Relaxed structures: PbO

In PbO, one Pb atom in 16 was replaced by Al, In or Sb. All runs used one cell of 32 atoms, in which the atoms and the lattice relaxed.

Al substituting for Pb in PbO (Pbcm), 1 in 16, relaxed in rVV10:
32
Lattice="-4.8853 -5.8101 -5.3905 -4.8758 5.8104 5.3827 -4.8856 5.9417 -5.5387" pbc="T T T"
Pb -8.461 1.489 -8.281
O -8.511 -0.756 -7.798
O -6.12 5.287 -6.051
O -11.009 4.861 -5.881
O -6.085 -0.8 -5.785
Pb -13.49 4.586 -5.636
Pb -8.512 4.609 -5.633
Pb -6.086 -4.252 -5.461
Pb -8.638 -1.255 -5.502
Pb -6.1 1.446 -5.4
O -8.534 0.991 -5.016
Al -11.011 6.461 -5.05
O -6.008 6.85 -3.418
O -10.968 6.543 -3.235
O -6.102 0.915 -3.129
Pb -8.664 7.311 -2.961
Pb -6.095 4.606 -2.869
Pb -6.115 -1.355 -2.758
Pb -3.753 1.447 -2.68
Pb -8.483 1.454 -2.7
Pb -10.986 4.332 -2.581
O -8.516 5.091 -2.443
O -8.527 -0.824 -2.321
O -3.695 -0.835 -2.323
O -6.085 5.096 -0.611
Pb -8.448 4.561 -0.134
Pb -6.111 7.342 -0.018
O -7.893 0.936 0.315
O -4.374 0.964 0.253
O -8.536 6.8 0.377
O -6.095 6.76 2.213
Pb -6.107 4.544 2.621

In substituting for Pb in PbO (Pbcm), 1 in 16, spin-polarized, relaxed in rVV10:
32
Lattice="-4.8236 -5.983 -5.6646 -4.8236 5.983 5.6646 -4.8236 5.828 -5.5007" pbc="T T T"
Pb -8.436 1.266 -8.445
O -8.446 -0.949 -7.884
O -6.029 -0.946 -6.044
O -10.853 4.953 -5.99
O -6.029 5.014 -5.987
Pb -8.482 -1.453 -5.619
Pb -6.03 1.283 -5.563
Pb -13.264 4.462 -5.548
Pb -8.443 4.462 -5.548
O -8.443 0.78 -5.1
O -6.029 0.78 -3.311
O -6.029 6.692 -3.265
O -10.853 6.692 -3.168
Pb -8.402 1.346 -2.843
Pb -3.657 1.346 -2.843
Pb -8.446 7.249 -2.781
Pb -6.029 -1.43 -2.745
Pb -10.853 4.466 -2.603
Pb -6.029 4.478 -2.644
O -8.435 -0.88 -2.295
O -3.624 -0.88 -2.295
O -8.437 5.034 -2.219
O -6.029 5.107 -0.416
Pb -1.206 1.398 0.014
Pb -8.401 4.53 0.045
In -6.029 1.198 0.161
Pb -6.029 7.32 0.15
O -8.346 0.891 0.444
O -3.713 0.891 0.444
O -8.439 6.763 0.564
O -6.03 6.8 2.391
Pb -6.029 4.588 2.931

Sb substituting for Pb in PbO (Pbcm), 1 in 16, relaxed in rVV10:
32
Lattice="-4.8509 -6.0304 -5.7139 -4.8509 6.0304 5.7139 -4.8509 5.7109 -5.352" pbc="T T T"
Pb -8.542 1.135 -8.352
O -8.482 -1.082 -7.821
O -6.064 -1.032 -5.978
O -6.064 4.88 -5.8
O -10.915 4.949 -5.722
Pb -8.513 -1.529 -5.531
Pb -6.064 1.211 -5.54
Pb -8.425 4.315 -5.357
O -8.49 0.722 -5.088
O -6.064 0.757 -3.273
O -10.915 6.62 -3.201
O -6.064 6.623 -3.143
Pb -8.466 1.302 -2.825
Pb -3.661 1.302 -2.825
Pb -6.064 -1.448 -2.711
Pb -8.436 7.166 -2.639
Pb -10.915 4.352 -2.484
Pb -6.064 4.382 -2.495
O -8.479 -0.934 -2.261
O -3.648 -0.934 -2.261
O -8.497 4.948 -2.107
O -6.064 5.041 -0.271
Pb -1.213 1.405 -0.036
Sb -6.064 1.192 0.141
Pb -8.466 4.502 0.183
Pb -6.064 7.285 0.215
O -8.332 0.89 0.414
O -3.795 0.89 0.414
Pb -8.553 10.345 0.357
O -8.488 6.753 0.626
O -6.064 6.814 2.471
Pb -6.064 4.586 2.981
